Relaxed structures: Zr2TiPtSi4

The amount of Nb in Zr2TiPtSi4 was varied, by putting it in place of one Zr atom (15-fold site) in cells of 32 and 16 atoms. In each cell the atoms and the lattice relaxed.

Zr2TiPtSi4 (Pm), relaxed in PBE (VASP):
{"group": "Pm", "cell": {"a": 5.27, "b": 3.83, "c": 6.509, "beta": 96.91}, "sites": [["Pt", "1b", 0.4398, 0.5, 0.6216], ["Si", "1a", 0.1646, 0, 0.5082], ["Si", "1a", 0.3162, 0, 0.9276], ["Si", "1b", 0.607, 0.5, 0.0217], ["Si", "1b", 0.8973, 0.5, 0.5767], ["Ti", "1a", 0.8213, 0, 0.826], ["Zr", "1a", 0.6407, 0, 0.3233], ["Zr", "1b", 0.1131, 0.5, 0.195]]}

Nb substituting for Zr (15-fold site) in Zr2TiPtSi4 (Pm), 12.5% Nb, relaxed in PBE (VASP):
32
Lattice="-4.7941 0 -6.119 5.7107 0 -6.8283 5.2524 -7.6568 -0.3546" pbc="T T T"
Zr 1.426 -1.917 -11.72
Zr 4.139 -3.848 -11.076
Si 1.598 0 -9.75
Si 1.561 -3.833 -9.69
Si 5.415 -5.75 -9.492
Pt 2.973 -5.744 -9.096
Si 0.162 -1.906 -9.137
Pt 2.982 -1.897 -9.14
Ti 4.812 -3.824 -7.882
Ti 4.842 0 -7.914
Ti -0.44 -3.833 -7.527
Ti -0.43 0 -7.515
Si 7.36 -3.806 -7.378
Si 2.107 -3.851 -7.023
Si 2.125 0 -7.047
Si 8.855 -5.744 -6.928
Si 3.602 -1.912 -6.573
Si -3.122 0 -6.649
Si 3.609 -5.759 -6.524
Si -1.643 -1.898 -6.17
Zr 6.205 -5.75 -5.609
Zr 0.953 -1.907 -5.254
Zr 0.968 -5.74 -5.246
Zr 3.681 -3.808 -4.603
Zr 3.693 0 -4.596
Nb -1.546 0 -4.304
Si 1.103 -3.824 -3.217
Si 1.092 0 -3.242
Si 4.912 -5.766 -3.088
Pt 2.524 -5.76 -2.666
Si -0.34 -1.891 -2.733
Pt 2.515 -1.913 -2.623

Nb substituting for Zr (15-fold site) in Zr2TiPtSi4 (Pm), 12.5% Nb, relaxed in r2SCAN (VASP):
32
Lattice="-4.766 0 -6.1232 5.686 0 -6.8397 5.226 -7.612 -0.3583" pbc="T T T"
Zr 1.424 -1.907 -11.715
Zr 4.125 -3.821 -11.102
Si 1.56 -3.811 -9.665
Si 1.587 0 -9.726
Si 5.396 -5.715 -9.514
Si 0.17 -1.897 -9.156
Pt 2.987 -1.882 -9.166
Pt 2.982 -5.708 -9.135
Ti 4.791 -3.804 -7.9
Ti 4.834 0 -7.933
Ti -0.435 -3.808 -7.542
Ti -0.427 0 -7.533
Si 7.321 -3.783 -7.377
Si 2.121 0 -7.055
Si 8.808 -5.709 -6.96
Si 2.095 -3.829 -7.018
Si 3.582 -5.725 -6.555
Si 3.582 -1.903 -6.601
Si -3.106 0 -6.625
Si -1.644 -1.887 -6.197
Zr 6.169 -5.721 -5.607
Zr 0.964 -5.705 -5.234
Zr 0.943 -1.891 -5.248
Zr 3.665 -3.791 -4.621
Zr 3.675 0 -4.617
Nb -1.535 0 -4.326
Si 1.1 -3.801 -3.184
Si 1.095 0 -3.206
Si 4.889 -5.736 -3.104
Pt 2.527 -5.73 -2.684
Si -0.337 -1.876 -2.745
Pt 2.522 -1.904 -2.653

Nb substituting for Zr (15-fold site) in Zr2TiPtSi4 (Pm), 25% Nb, relaxed in PBE (VASP):
16
Lattice="-5.2449 -3.8213 0.3938 5.2449 -3.8213 -0.3938 -0.5069 3.8213 6.4666" pbc="T T T"
Si -2.127 -5.71 0.285
Si -2.127 -1.933 0.285
Zr 0.483 -5.698 1.228
Zr 0.483 -1.945 1.228
Zr 3.211 -3.821 1.832
Nb -2.004 -3.821 2.186
Si 0.645 0 3.2
Si 0.642 -3.821 3.299
Si 4.456 -1.893 3.376
Si -0.789 -1.928 3.77
Pt 2.067 -1.885 3.765
Pt -3.178 -1.936 4.159
Ti 3.851 0 5.027
Ti -1.41 0 5.417
Si 1.134 0 5.888
Si -4.147 0 6.397

Nb substituting for Zr (15-fold site) in Zr2TiPtSi4 (Pm), 25% Nb, relaxed in r2SCAN (VASP):
16
Lattice="-5.222 -3.794 0.401 5.222 -3.794 -0.401 -0.5121 3.794 6.4854" pbc="T T T"
Si -2.128 -5.67 0.264
Si -2.128 -1.918 0.264
Zr 0.475 -5.648 1.247
Zr 0.475 -1.94 1.247
Zr 3.194 -3.794 1.821
Nb -1.99 -3.794 2.175
Si 0.626 0 3.241
Si 0.647 -3.794 3.363
Si 4.432 -1.874 3.369
Pt 2.069 -1.863 3.748
Si -0.79 -1.92 3.77
Pt -3.153 -1.931 4.149
Ti 3.839 0 5.033
Ti -1.416 0 5.42
Si 1.121 0 5.909
Si -4.147 0 6.461
